Relaxed structures: Ta

Films of Ta with (111) faces were cut to different thicknesses. Each has the bulk's composition, and bare surfaces. The in-plane lattice was held at the bulk's, and all atoms relaxed.

The (111) surface of Ta (Im-3m), 6.6 Å film, relaxed in PBEsol (GPAW):
7
Lattice="4.6447 0 0 -2.3224 4.0224 0 0 0 18.6864" pbc="T T F"
Ta 0 2.682 6.814
Ta 2.322 1.341 7.531
Ta 0 0 8.324
Ta 0 2.682 9.343
Ta 2.322 1.341 10.363
Ta 0 0 11.155
Ta 0 2.682 11.873

The (111) surface of Ta (Im-3m), 8.5 Å film, relaxed in PBEsol (GPAW):
9
Lattice="4.6447 0 0 -2.3224 4.0224 0 0 0 20.5819" pbc="T T F"
Ta 0 2.682 6.805
Ta 2.322 1.341 7.553
Ta 0 0 8.297
Ta 0 2.682 9.417
Ta 2.322 1.341 10.291
Ta 0 0 11.165
Ta 0 2.682 12.285
Ta 2.322 1.341 13.029
Ta 0 0 13.777
